Crystal record: Y3MoSe6 (R-3)

Y3MoSe6 was modelled from Y3MoO6 (R-3) by replacing O by Se.

The geometry is from PBEsol (VASP, 520 eV cutoff) under symmetry constraints. Single-point runs followed with r2SCAN (VASP) and the hybrid HSE06 (VASP).

Computing times, on virtual CPUs of a shared Intel Xeon server
Method | k-points | One run
PBEsol (VASP) | 4×4×4 | 5.1 min on 16 CPUs
r2SCAN (VASP) | 4×4×4 | 15 min on 12 CPUs
HSE06 (VASP) | 3×3×3 | 55 min on 16 CPUs
One run is the wall time to compute the 20-atom cell from scratch, at fixed geometry with those k-points, plus any analysis of its bands, orbitals and charges, which differs between methods.

Bulk Y3MoSe6 was computed with parallel spins. At its relaxed geometry under PBEsol, one antiparallel start ends about 295 meV per magnetic atom higher, and no other order was tried. A review of the runs doubts the spin moment per atom, formation energy and band gap from r2SCAN (VASP), as a missing or small moment may come from starting with too little spin, or none.

data_Y3MoSe6
_symmetry_space_group_name_H-M 'R-3'
_symmetry_Int_Tables_number 148
_cell_length_a 12.135
_cell_length_b 12.135
_cell_length_c 11.519
_cell_angle_alpha 90
_cell_angle_beta 90
_cell_angle_gamma 120
loop_
_atom_site_label
_atom_site_fract_x
_atom_site_fract_y
_atom_site_fract_z
Se1 0.0536 0.1995 0.3821
Se2 0.2052 0.1688 0.1067
Y1 0.0566 0.2819 0.1491
Mo1 0 0 0
Mo2 0 0 0.5

Property | Method and value
Formation energy (eV/atom) | PBEsol gives −1.371
Spin moment per atom (μB) | PBEsol gives 0.24, r2SCAN gives 0.00, HSE06 gives 0.30
Volume per atom (Å³) | PBEsol gives 24.49

It has no band gap in PBEsol. With 6×6×6 k-points in place of 4×4×4, PBEsol converged to another spin state. PBEsol+DMFT in the program w2dynamics has no result, as it moved more charge than its fixed density allows.